Computed properties of Sc2NO (C2/c)

The starting structure is a calculated one from the Alexandria database (agm005670415).

Method
Our DFT code relaxed the cell in r2SCAN, with our DFT code's soft PAW datasets, plane waves to 500 eV, Gaussian smearing of 0.1 eV. That geometry also served for the hybrid HSE06 (our DFT code). A copy was also relaxed with PBEsol (our DFT code).

Computing times, on virtual CPUs of a shared AMD EPYC server
Method | k-points | One run
r2SCAN (our DFT code) | 7×7×7 | 68 s on 2 CPUs
r2SCAN (VASP) | 7×7×7 | not given
PBEsol (our DFT code) | 7×7×7 | 96 s on 1 CPU
r2SCAN+rVV10 (our DFT code) | 7×7×7 | 91 s on 1 CPU
HSE06 (our DFT code) | 7×7×7 | 74 s on 12 CPUs
One run is the wall time to compute the 16-atom cell from scratch, at fixed geometry with those k-points, plus any analysis of its bands, orbitals and charges, which differs between methods.

HSE06 tends to make a metal's bands too wide and its moments too large, so a GGA is often nearer to measurement. The density of states is a broadened average over interpolated bands, and can be 20% or more from the value at the Fermi level itself.

Structure
The crystal is monoclinic (C2/c). Its primitive cell in POSCAR format:
Sc2NO
1.0
3.1607 -6.3109 -0.0007
3.1607 6.3109 -0.0007
-3.1483 0 4.4762
N O Sc
4 4 8
Direct
0.812 0.188 0.25
0.188 0.812 0.75
0.0629 0.9371 0.25
0.9371 0.0629 0.75
0.5622 0.4378 0.25
0.4378 0.5622 0.75
0.3128 0.6872 0.25
0.6872 0.3128 0.75
0.1748 0.2999 0.2398
0.8252 0.7001 0.7602
0.7001 0.8252 0.2602
0.2999 0.1748 0.7398
0.057 0.4321 0.7393
0.943 0.5679 0.2607
0.5679 0.943 0.7607
0.4321 0.057 0.2393

Stability
At 0 K, the machine-learned potential SevenNet-l3i5 finds no imaginary vibration in a supercell of 32 atoms.

Properties
Property | Method and value
Formation energy (eV/atom) | r2SCAN gives −2.785, PBEsol gives −2.678
Volume per atom (Å³) | r2SCAN gives 11.16, PBEsol gives 10.93
Density of states within 0.4 eV of E_F (states/eV per atom) | r2SCAN gives 0.26, HSE06 gives 0.21, PBEsol gives 0.26

It has no band gap in r2SCAN, and the states at the Fermi level are mainly Sc d. It has none in HSE06 either.